Relaxed structures: Cu3VSe4

One point defect at a time was put into Cu3VSe4: V vacancy; Cu vacancy; Se interstitial. The perfect cell has 32 atoms. Its lattice was held, and the atoms relaxed.

A neutral V vacancy in Cu3VSe4 (P-43m), 32-atom cell, spin-polarized, relaxed in r2SCAN (VASP):
{"group": "I-43m", "cell": {"a": 11.171}, "sites": [["Cu", "12d", 0, 0.25, 0.5], ["Cu", "12e", 0, 0, 0.2408], ["Se", "8c", 0.1194, 0.1194, 0.8806], ["Se", "24g", 0.1202, 0.1202, 0.3773], ["V", "6b", 0, 0, 0.5]]}

A neutral V vacancy in Cu3VSe4 (P-43m), 32-atom cell, spin-polarized, relaxed in PBEsol (VASP):
{"group": "I-43m", "cell": {"a": 11.033}, "sites": [["Cu", "12d", 0, 0.25, 0.5], ["Cu", "12e", 0, 0, 0.2433], ["Se", "8c", 0.1199, 0.1199, 0.8801], ["Se", "24g", 0.122, 0.122, 0.3757], ["V", "6b", 0, 0, 0.5]]}

A neutral Cu vacancy in Cu3VSe4 (P-43m), 32-atom cell, relaxed in r2SCAN (VASP):
{"group": "I-42m", "cell": {"a": 11.171, "c": 11.171}, "sites": [["Cu", "2b", 0, 0, 0.5], ["Cu", "4c", 0, 0.5, 0], ["Cu", "16j", 0.0033, 0.2485, 0.25], ["Se", "8i", 0.1167, 0.1167, 0.127], ["Se", "8i", 0.1217, 0.1217, 0.6284], ["Se", "16j", 0.1198, 0.3776, 0.8707], ["V", "4d", 0, 0.5, 0.25], ["V", "4e", 0, 0, 0.2497]]}

A neutral Se interstitial in Cu3VSe4 (P-43m), 32-atom cell, relaxed in r2SCAN (VASP):
33
Lattice="5.5854 5.5854 5.5854 -5.5854 5.5854 -5.5854 -5.5854 5.5854 5.5854" pbc="T T T"
Cu -5.4 5.757 -2.79
Se -6.876 7.007 -1.39
Se -4.138 4.291 -1.339
Se -4.131 9.716 -1.309
Se -1.701 7.286 -0.358
Cu -5.531 8.341 0.049
V -5.533 11.118 -0.035
Cu -2.755 11.116 0.049
V -0.039 5.624 0.098
Cu -2.891 5.373 0.373
Cu 0.212 8.477 0.373
Se -6.923 9.786 1.296
Se -1.242 4.086 1.447
Se -4.375 6.855 1.538
Se -1.269 9.96 1.538
Cu 0.131 5.454 2.822
Cu -5.636 11.221 2.799
Se -7.26 12.845 2.943
Se -1.28 6.865 4.148
Se 4.164 6.876 4.195
Se -4.32 9.905 4.152
Se -4.291 15.309 4.246
Cu -5.63 8.388 5.424
Cu -2.802 11.215 5.424
Cu -2.769 5.534 5.475
Cu 0.051 8.354 5.475
V -5.591 5.596 5.565
V -0.01 11.177 5.565
Se -4.191 7.014 6.756
Se -1.428 9.776 6.756
Se 1.385 6.923 6.881
Se -4.086 12.413 7.033
Cu -0.172 10.985 8.381

A neutral Se interstitial in Cu3VSe4 (P-43m), 32-atom cell, relaxed in PBEsol (VASP):
33
Lattice="5.5164 5.5164 5.5164 -5.5164 5.5164 -5.5164 -5.5164 5.5164 5.5164" pbc="T T T"
Cu -5.327 5.693 -2.758
Se -6.806 6.944 -1.394
Se -4.072 4.22 -1.343
Se -4.055 9.571 -1.302
Se -1.708 7.224 -0.336
V -5.463 10.979 -0.031
V -0.041 5.557 0.095
Cu -5.461 8.237 0.057
Cu -2.72 10.977 0.057
Cu -2.856 5.296 0.367
Cu 0.22 8.373 0.367
Se -6.859 9.654 1.304
Se -1.236 4.01 1.448
Se -4.305 6.781 1.54
Se -1.265 9.821 1.54
Cu 0.139 5.377 2.789
Cu -5.566 11.082 2.764
Se -7.183 12.699 2.877
Se -1.275 6.792 4.074
Se 4.089 6.806 4.123
Se -4.245 9.761 4.081
Se -4.22 15.105 4.173
Cu -5.564 8.284 5.35
Cu -2.768 11.08 5.35
Cu -2.735 5.471 5.407
Cu 0.046 8.251 5.407
V -5.521 5.53 5.493
V -0.014 11.037 5.493
Se -4.117 6.955 6.686
Se -1.438 9.634 6.686
Se 1.379 6.859 6.82
Se -4.01 12.269 6.965
Cu -0.177 10.843 8.275
